V5Ga2Si (I4/mcm)

The starting structure is a calculated one from the Alexandria database (agm003477297).

How was it computed?
Our DFT code relaxed the cell in r2SCAN, with our DFT code's soft PAW datasets, plane waves to 500 eV, Gaussian smearing of 0.1 eV. That geometry also served for PBEsol+SOC (GPAW). A copy was also relaxed with PBEsol (our DFT code).

Computing times, on virtual CPUs of a shared AMD EPYC server
Method | k-points | One run
r2SCAN (our DFT code) | 7×7×7 | 87 s on 1 CPU
r2SCAN (VASP) | 7×7×7 | not given
PBEsol (our DFT code) | 7×7×7 | 79 s on 1 CPU
PBEsol+SOC (GPAW) | 7×7×7 | not given
r2SCAN+rVV10 (our DFT code) | 7×7×7 | 60 s on 1 CPU
HSE06 (our DFT code) | 7×7×7 | 45 s on 16 CPUs
One run is the wall time to compute the 16-atom cell from scratch, at fixed geometry with those k-points, plus any analysis of its bands, orbitals and charges, which differs between methods.

The density of states is a broadened average over interpolated bands, and can be 20% or more from the value at the Fermi level itself. The k-mesh alone can make changes of about 3% in the density of states, so its trend here is hardly resolved.

Where are the atoms?
The crystal is tetragonal (I4/mcm). Its primitive cell in POSCAR format:
V5Ga2Si
1.0
-3.1539 3.1539 5.454
3.1539 -3.1539 5.454
3.1539 3.1539 -5.454
Si V Ga
2 10 4
Direct
0.25 0.25 0
0.75 0.75 0
0 0 0
0.5 0.5 0
0.8241 0.3241 0.8291
0.1759 0.6759 0.1709
0.3241 0.495 0.5
0.6759 0.505 0.5
0.495 0.995 0.1709
0.505 0.005 0.8291
0.995 0.8241 0.5
0.005 0.1759 0.5
0.8647 0.3647 0.2293
0.1353 0.6353 0.7707
0.3647 0.1353 0.5
0.6353 0.8647 0.5

What is known of its stability?
At 0 K, PBEsol finds no imaginary vibration at the zone centre.

What does the calculation predict?
Method | Formation energy (eV/atom) | Bulk modulus (GPa) | Density of states within 0.4 eV of E_F (states/eV per atom) | Shear modulus (GPa)
r2SCAN | −0.327 | n/a | 0.56 | n/a
PBEsol | −0.310 | 184 | 0.62 | 97
PBEsol+SOC | n/a | n/a | 0.63 | n/a

The hybrid HSE06 in our DFT code disagrees on the density of states within 0.4 eV of E_F, giving 0.40 states/eV per atom.